Crystal record: AgPb2As3 (Cc)

AgPb2As3 was modelled from AgGe2As3 (Cc) by replacing Ge by Pb.

We optimised the atoms and lattice with plane-wave r2SCAN in VASP, keeping the symmetry. We then ran TASK (VASP) on the result. For comparison we relaxed it with PBEsol (GPAW) and the machine-learned potential PET-OMat-S.

Computing times, on virtual CPUs of a shared Intel Xeon server
Method | k-points | One run
r2SCAN (VASP) | 5×5×5 | not given
r2SCAN (GPAW) | 5×5×5 | 7.9 min on 8 CPUs
PBEsol (GPAW) | 5×5×5 | 3.4 min on 8 CPUs
TASK (VASP) | 5×5×5 | not given
HSE06 (VASP) | 3×3×3 | not given
HSEsol (VASP) | 3×3×3 | not given
PET-OMat-S | n/a | under 1 s on 1 CPU
One run is the wall time to compute the 12-atom cell from scratch, at fixed geometry with those k-points, plus any analysis of its bands, orbitals and charges, which differs between methods.

TASK is a meta-GGA for band gaps, whose exchange depends strongly on the kinetic energy density, with LDA correlation. The density of states is a broadened average over interpolated bands, and can be 20% or more from the value at the Fermi level itself.

The crystal is monoclinic (Cc). Its primitive cell in fractional coordinates:
a, b, c = 7.603, 7.603, 7.601 Å; α, β, γ = 99.69°, 99.69°, 120.18°
Pb 0.7524 0.2451 0.4922
Pb 0.2451 0.7524 0.9922
Pb 0.4014 0.5618 0.4919
Pb 0.5618 0.4014 0.9919
As 0.7273 0.5607 0.3781
As 0.5607 0.7273 0.8781
As 0.0302 0.1729 0.3635
As 0.1729 0.0302 0.8635
As 0.8684 0.357 0.8789
As 0.357 0.8684 0.3789
Ag 0.9229 0.0931 0.0108
Ag 0.0931 0.9229 0.5108

Property | Method and value
Formation energy (eV/atom) | r2SCAN gives 0.089, PBEsol gives 0.185, PET-OMat-S gives 0.142
Volume per atom (Å³) | r2SCAN gives 29.80, PBEsol gives 29.14, PET-OMat-S gives 30.95
Bulk modulus (GPa) | PET-OMat-S gives 41
Density of states within 0.4 eV of E_F (states/eV per atom) | r2SCAN gives 0.22, PBEsol gives 0.25, TASK gives 0.18

It has no band gap in r2SCAN.

At 0 K, PET-OMat-S finds no imaginary vibration at the zone centre. In r2SCAN it is unstable against its elements.